In2GaNAs2 (Imm2)

The starting structure is that of InAs (F-43m), with 1/3 of the As replaced by N and 1/3 of the In replaced by Ga in one ordered arrangement.

Method
PBEsol: plane-wave DFT (VASP), gave the structure
PET-OMAD-S: machine-learned potential, relaxed for itself

Computing times, on virtual CPUs of a shared server
Method | k-points | One run
PBEsol (VASP) | 10×10×10 | 3 min on 4 CPUs
PET-OMAD-S | n/a | under 1 s on 1 CPU
One run is the wall time to compute the 6-atom cell from scratch, at fixed geometry with those k-points, plus any analysis of its bands, orbitals and charges, which differs between methods.

The density of states is a broadened average over interpolated bands, and can be 20% or more from the value at the Fermi level itself.

Structure
{"space_group": "Imm2 (No. 44)", "abc_angstrom": [3.848, 12.062, 5.525], "angles": [90, 90, 90], "sites": [["N", "2b", 0.5, 0, 0.4729], ["Ga", "2a", 0, 0, 0.3056], ["As", "4d", 0, 0.157, 0.0242], ["In", "4d", 0, 0.357, 0.2116]]}

Stability
At 0 K, PET-OMAD-S finds no imaginary vibration in a supercell of 48 atoms.

Properties
Property | Method and value
Formation energy (eV/atom) | PBEsol gives −0.047, PET-OMAD-S gives −0.050
Volume per atom (Å³) | PBEsol gives 21.37, PET-OMAD-S gives 21.37
Bulk modulus (GPa) | PET-OMAD-S gives 73
Density of states at E_F (states/eV per atom) | PBEsol gives 0.11

It has no band gap in PBEsol.